Relaxed structures: TaW3S2Se6

In TaW3S2Se6, one Se atom in 18 (site 1 of 3) was replaced by P, As or Sb. All runs used one cell of 36 atoms, in which the atoms and the lattice relaxed.

P substituting for Se (site 1 of 3) in TaW3S2Se6 (P-6m2), 1 in 18, relaxed in r2SCAN+D3(BJ):
{"group": "P31m", "cell": {"a": 5.711, "c": 25.739}, "sites": [["P", "1a", 0, 0, 0.0613], ["S", "3c", 0, 0.3328, 0.1864], ["S", "3c", 0, 0.3335, 0.8129], ["Se", "1a", 0, 0, 0.435], ["Se", "1a", 0, 0, 0.5643], ["Se", "1a", 0, 0, 0.9336], ["Se", "2b", "1/3", "2/3", 0.0686], ["Se", "2b", "1/3", "2/3", 0.435], ["Se", "2b", "1/3", "2/3", 0.5643], ["Se", "2b", "1/3", "2/3", 0.9352], ["Se", "3c", 0, 0.3333, 0.6893], ["Se", "3c", 0, 0.3335, 0.3099], ["Ta", "3c", 0, 0.3303, 0.0024], ["W", "1a", 0, 0, 0.245], ["W", "1a", 0, 0, 0.7544], ["W", "2b", "1/3", "2/3", 0.2448], ["W", "2b", "1/3", "2/3", 0.7544], ["W", "3c", 0, "1/3", 0.4996]]}

P substituting for Se (site 1 of 3) in TaW3S2Se6 (P-6m2), 1 in 18, relaxed in rVV10:
{"group": "P31m", "cell": {"a": 5.799, "c": 25.949}, "sites": [["P", "1a", 0, 0, 0.9387], ["S", "3c", 0, 0.6665, 0.1866], ["S", "3c", 0, 0.6672, 0.8139], ["Se", "1a", 0, 0, 0.0673], ["Se", "1a", 0, 0, 0.4349], ["Se", "1a", 0, 0, 0.5657], ["Se", "2b", "1/3", "2/3", 0.0658], ["Se", "2b", "1/3", "2/3", 0.4349], ["Se", "2b", "1/3", "2/3", 0.5657], ["Se", "2b", "1/3", "2/3", 0.9307], ["Se", "3c", 0, 0.6665, 0.6892], ["Se", "3c", 0, 0.6667, 0.3113], ["Ta", "3c", 0, 0.6691, 0.9977], ["W", "1a", 0, 0, 0.2454], ["W", "1a", 0, 0, 0.7551], ["W", "2b", "1/3", "2/3", 0.2455], ["W", "2b", "1/3", "2/3", 0.7552], ["W", "3c", 0, "2/3", 0.5003]]}

P substituting for Se (site 1 of 3) in TaW3S2Se6 (P-6m2), 1 in 18, relaxed in HSE06+D3(BJ):
{"group": "P31m", "cell": {"a": 5.612, "c": 24.694}, "sites": [["P", "1a", 0, 0, 0.9351], ["S", "3c", 0, 0.6664, 0.1851], ["S", "3c", 0, 0.6676, 0.8157], ["Se", "1a", 0, 0, 0.069], ["Se", "1a", 0, 0, 0.433], ["Se", "1a", 0, 0, 0.5679], ["Se", "2b", "1/3", "2/3", 0.0677], ["Se", "2b", "1/3", "2/3", 0.433], ["Se", "2b", "1/3", "2/3", 0.5679], ["Se", "2b", "1/3", "2/3", 0.9283], ["Se", "3c", 0, 0.6664, 0.6867], ["Se", "3c", 0, 0.6668, 0.3141], ["Ta", "3c", 0, 0.6697, 0.9975], ["W", "1a", 0, 0, 0.2462], ["W", "1a", 0, 0, 0.7545], ["W", "2b", "1/3", "2/3", 0.2462], ["W", "2b", "1/3", "2/3", 0.7547], ["W", "3c", 0, 0.6667, 0.5005]]}

As substituting for Se (site 1 of 3) in TaW3S2Se6 (P-6m2), 1 in 18, relaxed in r2SCAN+D3(BJ):
{"group": "P31m", "cell": {"a": 5.711, "c": 25.781}, "sites": [["As", "1a", 0, 0, 0.0679], ["S", "3c", 0, 0.3329, 0.187], ["S", "3c", 0, 0.3334, 0.8125], ["Se", "1a", 0, 0, 0.4352], ["Se", "1a", 0, 0, 0.5643], ["Se", "1a", 0, 0, 0.9337], ["Se", "2b", "1/3", "2/3", 0.0672], ["Se", "2b", "1/3", "2/3", 0.4352], ["Se", "2b", "1/3", "2/3", 0.5643], ["Se", "2b", "1/3", "2/3", 0.934], ["Se", "3c", 0, 0.3333, 0.6892], ["Se", "3c", 0, 0.3335, 0.3103], ["Ta", "3c", 0, 0.3313, 0.001], ["W", "1a", 0, 0, 0.2454], ["W", "1a", 0, 0, 0.7541], ["W", "2b", "1/3", "2/3", 0.2453], ["W", "2b", "1/3", "2/3", 0.7541], ["W", "3c", 0, 0.3333, 0.4997]]}

As substituting for Se (site 1 of 3) in TaW3S2Se6 (P-6m2), 1 in 18, relaxed in rVV10:
{"group": "P31m", "cell": {"a": 5.796, "c": 26.012}, "sites": [["As", "1a", 0, 0, 0.0692], ["S", "3c", 0, 0.3329, 0.1868], ["S", "3c", 0, 0.3334, 0.8129], ["Se", "1a", 0, 0, 0.4345], ["Se", "1a", 0, 0, 0.5651], ["Se", "1a", 0, 0, 0.9326], ["Se", "2b", "1/3", "2/3", 0.0676], ["Se", "2b", "1/3", "2/3", 0.4345], ["Se", "2b", "1/3", "2/3", 0.5651], ["Se", "2b", "1/3", "2/3", 0.9328], ["Se", "3c", 0, 0.3333, 0.6884], ["Se", "3c", 0, 0.3335, 0.3113], ["Ta", "3c", 0, 0.3313, 0.0005], ["W", "1a", 0, 0, 0.2456], ["W", "1a", 0, 0, 0.7542], ["W", "2b", "1/3", "2/3", 0.2455], ["W", "2b", "1/3", "2/3", 0.7541], ["W", "3c", 0, 0.3333, 0.4998]]}

As substituting for Se (site 1 of 3) in TaW3S2Se6 (P-6m2), 1 in 18, relaxed in HSE06+D3(BJ):
{"group": "P31m", "cell": {"a": 5.607, "c": 24.75}, "sites": [["As", "1a", 0, 0, 0.0726], ["S", "3c", 0, 0.3325, 0.185], ["S", "3c", 0, 0.3334, 0.8145], ["Se", "1a", 0, 0, 0.4324], ["Se", "1a", 0, 0, 0.5671], ["Se", "1a", 0, 0, 0.9303], ["Se", "2b", "1/3", "2/3", 0.0699], ["Se", "2b", "1/3", "2/3", 0.4324], ["Se", "2b", "1/3", "2/3", 0.5671], ["Se", "2b", "1/3", "2/3", 0.931], ["Se", "3c", 0, 0.3333, 0.6857], ["Se", "3c", 0, 0.3336, 0.3138], ["Ta", "3c", 0, 0.3298, 0.0006], ["W", "1a", 0, 0, 0.2462], ["W", "1a", 0, 0, 0.7535], ["W", "2b", "1/3", "2/3", 0.246], ["W", "2b", "1/3", "2/3", 0.7535], ["W", "3c", 0, 0.3333, 0.4997]]}

Sb substituting for Se (site 1 of 3) in TaW3S2Se6 (P-6m2), 1 in 18, relaxed in r2SCAN+D3(BJ):
{"group": "P31m", "cell": {"a": 5.676, "c": 26.2}, "sites": [["S", "3c", 0, 0.666, 0.8072], ["S", "3c", 0, 0.6668, 0.1901], ["Sb", "1a", 0, 0, 0.9222], ["Se", "1a", 0, 0, 0.0721], ["Se", "1a", 0, 0, 0.4348], ["Se", "1a", 0, 0, 0.5624], ["Se", "2b", "1/3", "2/3", 0.0723], ["Se", "2b", "1/3", "2/3", 0.4348], ["Se", "2b", "1/3", "2/3", 0.5624], ["Se", "2b", "1/3", "2/3", 0.9389], ["Se", "3c", 0, 0.6666, 0.3119], ["Se", "3c", 0, 0.6669, 0.6853], ["Ta", "3c", 0, 0.6689, 0.0069], ["W", "1a", 0, 0, 0.2478], ["W", "1a", 0, 0, 0.7496], ["W", "2b", "1/3", "2/3", 0.2478], ["W", "2b", "1/3", "2/3", 0.7494], ["W", "3c", 0, 0.6667, 0.4986]]}

Sb substituting for Se (site 1 of 3) in TaW3S2Se6 (P-6m2), 1 in 18, relaxed in rVV10:
{"group": "P31m", "cell": {"a": 5.762, "c": 26.46}, "sites": [["S", "3c", 0, 0.3333, 0.8101], ["S", "3c", 0, 0.334, 0.1926], ["Sb", "1a", 0, 0, 0.079], ["Se", "1a", 0, 0, 0.4369], ["Se", "1a", 0, 0, 0.5659], ["Se", "1a", 0, 0, 0.9269], ["Se", "2b", "1/3", "2/3", 0.0619], ["Se", "2b", "1/3", "2/3", 0.4369], ["Se", "2b", "1/3", "2/3", 0.5659], ["Se", "2b", "1/3", "2/3", 0.927], ["Se", "3c", 0, 0.3332, 0.3155], ["Se", "3c", 0, 0.3334, 0.6873], ["Ta", "3c", 0, 0.3307, 0.9931], ["W", "1a", 0, 0, 0.2505], ["W", "1a", 0, 0, 0.7521], ["W", "2b", "1/3", "2/3", 0.2507], ["W", "2b", "1/3", "2/3", 0.7521], ["W", "3c", 0, 0.3333, 0.5014]]}

Sb substituting for Se (site 1 of 3) in TaW3S2Se6 (P-6m2), 1 in 18, relaxed in HSE06+D3(BJ):
{"group": "P31m", "cell": {"a": 5.56, "c": 25.257}, "sites": [["S", "3c", 0, 0.3333, 0.811], ["S", "3c", 0, 0.3343, 0.1913], ["Sb", "1a", 0, 0, 0.082], ["Se", "1a", 0, 0, 0.4348], ["Se", "1a", 0, 0, 0.5677], ["Se", "1a", 0, 0, 0.925], ["Se", "2b", "1/3", "2/3", 0.0656], ["Se", "2b", "1/3", "2/3", 0.4348], ["Se", "2b", "1/3", "2/3", 0.5677], ["Se", "2b", "1/3", "2/3", 0.9248], ["Se", "3c", 0, 0.3331, 0.3183], ["Se", "3c", 0, 0.3334, 0.6841], ["Ta", "3c", 0, 0.3319, 0.9933], ["W", "1a", 0, 0, 0.2513], ["W", "1a", 0, 0, 0.7509], ["W", "2b", "1/3", "2/3", 0.2516], ["W", "2b", "1/3", "2/3", 0.7509], ["W", "3c", 0, 0.3333, 0.5012]]}
